Relaxed structures: ScNi2AsO6

In ScNi2AsO6, one Sc atom in 4 was replaced by Ti or Cd. All runs used one cell of 40 atoms, in which the atoms and the lattice relaxed.

ScNi2AsO6 (R3), spin-polarized, relaxed in r2SCAN:
{"group": "R3", "cell": {"a": 5.035, "c": 13.7}, "sites": [["As", "3a", 0, 0, 0.6952], ["Ni", "3a", 0, 0, 0.0021], ["Ni", "3a", 0, 0, 0.4948], ["O", "9b", 0.0084, 0.3698, 0.4288], ["O", "9b", 0.0481, 0.6692, 0.2729], ["Sc", "3a", 0, 0, 0.2035]]}

Ti substituting for Sc in ScNi2AsO6 (R3), 1 in 4, spin-polarized, relaxed in r2SCAN:
{"group": "R3", "cell": {"a": 10.053, "c": 13.675}, "sites": [["As", "3a", 0, 0, 0.3046], ["As", "9b", 0.0002, 0.5007, 0.3043], ["Ni", "3a", 0, 0, 0.505], ["Ni", "3a", 0, 0, 0.9979], ["Ni", "9b", 0.0011, 0.5004, 0.5051], ["Ni", "9b", 0.1668, 0.8326, 0.3318], ["O", "9b", 0.0036, 0.819, 0.5707], ["O", "9b", 0.0038, 0.3187, 0.5717], ["O", "9b", 0.014, 0.8513, 0.2377], ["O", "9b", 0.0223, 0.1827, 0.7288], ["O", "9b", 0.0238, 0.6885, 0.7265], ["O", "9b", 0.1438, 0.0007, 0.3937], ["O", "9b", 0.1646, 0.4745, 0.7272], ["O", "9b", 0.1683, 0.1507, 0.9031], ["Sc", "9b", 0.1665, 0.3335, 0.13], ["Ti", "3a", 0, 0, 0.7979]]}

Ti substituting for Sc in ScNi2AsO6 (R3), 1 in 4, spin-polarized, relaxed in PBEsol:
{"group": "R3", "cell": {"a": 9.986, "c": 13.73}, "sites": [["As", "3a", 0, 0, 0.3053], ["As", "9b", 0.1653, 0.8304, 0.6371], ["Ni", "3a", 0, 0, 0.5036], ["Ni", "3a", 0, 0, 0.9957], ["Ni", "9b", 0.0005, 0.5007, 0.5042], ["Ni", "9b", 0.1669, 0.8324, 0.3292], ["O", "9b", 0.001, 0.6464, 0.3922], ["O", "9b", 0.0016, 0.8204, 0.5711], ["O", "9b", 0.0028, 0.3197, 0.5732], ["O", "9b", 0.0032, 0.1469, 0.3941], ["O", "9b", 0.0144, 0.8489, 0.238], ["O", "9b", 0.0172, 0.1764, 0.731], ["O", "9b", 0.1649, 0.1513, 0.9027], ["O", "9b", 0.1677, 0.4755, 0.7282], ["Sc", "9b", 0.1666, 0.3339, 0.1312], ["Ti", "3a", 0, 0, 0.7953]]}

Cd substituting for Sc in ScNi2AsO6 (R3), 1 in 4, spin-polarized, relaxed in r2SCAN:
{"group": "R3", "cell": {"a": 10.077, "c": 13.772}, "sites": [["As", "3a", 0, 0, 0.3057], ["As", "9b", 0.1669, 0.3352, 0.6388], ["Cd", "3a", 0, 0, 0.7817], ["Ni", "3a", 0, 0, 0.5053], ["Ni", "3a", 0, 0, 0.9906], ["Ni", "9b", 0.0025, 0.5003, 0.9972], ["Ni", "9b", 0.167, 0.8321, 0.8393], ["O", "9b", 0.0009, 0.6435, 0.3962], ["O", "9b", 0.0041, 0.321, 0.5698], ["O", "9b", 0.0043, 0.82, 0.5735], ["O", "9b", 0.0141, 0.8516, 0.2388], ["O", "9b", 0.0243, 0.2087, 0.7272], ["O", "9b", 0.1444, 0.003, 0.3939], ["O", "9b", 0.1696, 0.1554, 0.9084], ["O", "9b", 0.1738, 0.4882, 0.725], ["Sc", "9b", 0.0015, 0.5008, 0.7965]]}

Cd substituting for Sc in ScNi2AsO6 (R3), 1 in 4, spin-polarized, relaxed in PBEsol:
{"group": "R3", "cell": {"a": 10.018, "c": 13.785}, "sites": [["As", "3a", 0, 0, 0.3063], ["As", "9b", 0.1673, 0.8318, 0.6387], ["Cd", "3a", 0, 0, 0.7828], ["Ni", "3a", 0, 0, 0.5039], ["Ni", "3a", 0, 0, 0.9903], ["Ni", "9b", 0.0023, 0.4992, 0.9943], ["Ni", "9b", 0.1683, 0.3367, 0.8369], ["O", "9b", 0.001, 0.8209, 0.5735], ["O", "9b", 0.0015, 0.145, 0.3948], ["O", "9b", 0.0018, 0.3219, 0.5701], ["O", "9b", 0.0059, 0.6474, 0.3968], ["O", "9b", 0.0134, 0.848, 0.2395], ["O", "9b", 0.0204, 0.208, 0.7275], ["O", "9b", 0.1676, 0.1581, 0.9087], ["O", "9b", 0.1766, 0.4888, 0.7268], ["Sc", "9b", 0.0016, 0.5009, 0.7971]]}
